Relaxed structures: CuAl5

Hydrostatic pressure was applied to CuAl5. The atoms and the lattice relaxed at each pressure.

CuAl5 (Pmmn), unstable to distortion according to a learned potential, relaxed in PBEsol (VASP):
{"group": "Pmmn", "origin": 2, "cell": {"a": 2.856, "b": 13.914, "c": 4.643}, "sites": [["Al", "2b", 0.25, 0.75, 0.5179], ["Al", "4e", 0.25, 0.0821, 0.609], ["Al", "4e", 0.25, 0.5947, 0.8974], ["Cu", "2a", 0.25, 0.25, 0.9627]]}

CuAl5 (Pmmn), at 1.5 GPa, relaxed in r2SCAN (VASP):
{"group": "Pmmn", "origin": 2, "cell": {"a": 2.821, "b": 13.704, "c": 4.626}, "sites": [["Al", "2b", 0.25, 0.75, 0.5387], ["Al", "4e", 0.25, 0.0832, 0.599], ["Al", "4e", 0.25, 0.5914, 0.9068], ["Cu", "2a", 0.25, 0.25, 0.9466]]}

CuAl5 (Pmmn), at 3 GPa, relaxed in r2SCAN (VASP):
{"group": "Pmmn", "origin": 2, "cell": {"a": 2.805, "b": 13.616, "c": 4.611}, "sites": [["Al", "2b", 0.25, 0.75, 0.5474], ["Al", "4e", 0.25, 0.0834, 0.5952], ["Al", "4e", 0.25, 0.5907, 0.9106], ["Cu", "2a", 0.25, 0.25, 0.9373]]}

CuAl5 (Pmmn), at 3 GPa, relaxed in PBEsol (VASP):
{"group": "Pmmn", "origin": 2, "cell": {"a": 2.824, "b": 13.725, "c": 4.608}, "sites": [["Al", "2b", 0.25, 0.75, 0.527], ["Al", "4e", 0.25, 0.0825, 0.6042], ["Al", "4e", 0.25, 0.5932, 0.9021], ["Cu", "2a", 0.25, 0.25, 0.9557]]}

CuAl5 (Pmmn), at 4.5 GPa, relaxed in r2SCAN (VASP):
{"group": "Pmmn", "origin": 2, "cell": {"a": 2.792, "b": 13.545, "c": 4.596}, "sites": [["Al", "2b", 0.25, 0.75, 0.5481], ["Al", "4e", 0.25, 0.0834, 0.5947], ["Al", "4e", 0.25, 0.5905, 0.9112], ["Cu", "2a", 0.25, 0.25, 0.9376]]}

CuAl5 (Pmmn), at 4.5 GPa, relaxed in PBEsol (VASP):
{"group": "Pmmn", "origin": 2, "cell": {"a": 2.81, "b": 13.645, "c": 4.59}, "sites": [["Al", "2b", 0.25, 0.75, 0.5301], ["Al", "4e", 0.25, 0.0827, 0.6025], ["Al", "4e", 0.25, 0.5927, 0.9037], ["Cu", "2a", 0.25, 0.25, 0.9534]]}
